Computed properties of Li2CAs2 (I4/mmm)

This crystal was derived from Li2CN2 (I4/mmm) by replacing N by As.

PBEsol: plane-wave DFT (Quantum ESPRESSO), gave the structure
HSE06: hybrid DFT (VASP), at the PBEsol geometry
PET-OMat-S: machine-learned potential, relaxed for itself
r2SCAN: meta-GGA DFT (VASP), relaxed for itself

Computing times, on virtual CPUs of a shared server
Method | k-points | One run
PBEsol (Quantum ESPRESSO) | 6×6×6 | 4.4 min on 1 CPU
r2SCAN (VASP) | 6×6×6 | not given
HSE06 (VASP) | 3×3×3 | not given
PET-OMat-S | n/a | under 1 s on 1 CPU
One run is the wall time to compute the 5-atom cell from scratch, at fixed geometry with those k-points, plus any analysis of its bands, orbitals and charges, which differs between methods.

The formation energy's elemental references include diamond-cubic C.

data_Li2CAs2
_symmetry_space_group_name_H-M 'I4/mmm'
_symmetry_Int_Tables_number 139
_cell_length_a 5.103
_cell_length_b 5.103
_cell_length_c 10.08
_cell_angle_alpha 90
_cell_angle_beta 90
_cell_angle_gamma 90
loop_
_atom_site_label
_atom_site_fract_x
_atom_site_fract_y
_atom_site_fract_z
Li1 0 0.5 0.25
C1 0 0 0
As1 0 0 0.1749

Li has 4 As at 2.66 Å.

At 0 K, PBEsol finds it unstable against strain, though local-orbital WC in the program SIESTA finds no imaginary vibration at the zone centre. In PBEsol it is unstable against its elements.

Band gap (eV): PBEsol gives 0.68, HSE06 gives 1.15, r2SCAN gives 0.96
Formation energy (eV/atom): PBEsol gives 0.258, PET-OMat-S gives 0.166, r2SCAN gives 0.098
Volume per atom (Å³): PBEsol gives 26.25, PET-OMat-S gives 27.24, r2SCAN gives 27.00
Harmonic-mean hole mass (m_e): r2SCAN gives 0.28
Highest TO phonon at Γ (cm⁻¹): PBEsol gives 1041, PET-OMat-S gives 1037

In PBEsol the gap is direct; the valence edge is mainly As p; the conduction edge is mainly C p.